Computed properties of Nb2SiSTe (P3m1)

Nb2SiSTe was derived from Nb2CSTe (P3m1) by replacing C by Si.

We optimised the atoms and lattice with plane-wave r2SCAN+D3(BJ) in VASP, keeping the symmetry. We then ran the hybrid HSE06+D3(BJ) (VASP) and RPA@r2SCAN (VASP) on the result. For comparison we relaxed it with rev-vdW-DF2 (Quantum ESPRESSO).

Computing times, on virtual CPUs of a shared Intel Xeon server
Method | k-points | One run
r2SCAN+D3(BJ) (VASP) | 13×13×4 | not given
r2SCAN+D3(BJ) (GPAW) | 13×13×4 | 91 s on 4 CPUs
rev-vdW-DF2 (Quantum ESPRESSO) | 13×13×4 | not given
TASK (VASP) | 13×13×4 | not given
MS2 (GPAW) | 13×13×4 | 2.9 min on 4 CPUs
HSE06+D3(BJ) (VASP) | 12×12×4 | not given
RPA@r2SCAN (VASP) | n/a | not given
One run is the wall time to compute the 5-atom cell from scratch, at fixed geometry with those k-points, plus any analysis of its bands, orbitals and charges, which differs between methods. HSE06+D3(BJ) (VASP) takes its exact exchange from every second k-point along each axis. The RPA's time for a cell covers about twenty starts of its program, on the primitive cell and several k-meshes, which count as one run.

The formation energy's elemental references include the S8 molecule. The RPA's numerical error is about 5 meV per atom in a crystal with a clear gap and 15 in one without, or at times three times that, so it doesn't resolve smaller differences. HSE06+D3(BJ) tends to make a metal's bands too wide and its moments too large, so a GGA is often nearer to measurement. The density of states is a broadened average over interpolated bands, and can be 20% or more from the value at the Fermi level itself.

The crystal is trigonal (P3m1). Its primitive cell in extended XYZ format, in Å:
5
Lattice="3.5899 0 0 -1.795 3.109 0 0 0 9.2903" pbc="T T T"
Si 1.795 1.036 1.118
S 0 2.073 7.516
Nb 0 0 8.972
Nb 0 2.073 2.483
Te 0 0 4.417

Method | Formation energy (eV/atom) | Volume per atom (Å³) | Density of states at E_F (states/eV per atom)
r2SCAN+D3(BJ) | −0.630 | 20.74 | 0.33
HSE06+D3(BJ) | n/a | n/a | 0.23
rev-vdW-DF2 | −0.569 | 20.92 | 0.36
RPA@r2SCAN | −0.578 | n/a | n/a

It has no band gap in r2SCAN+D3(BJ), and the states at the Fermi level are mainly Nb d. It has none in HSE06+D3(BJ) either.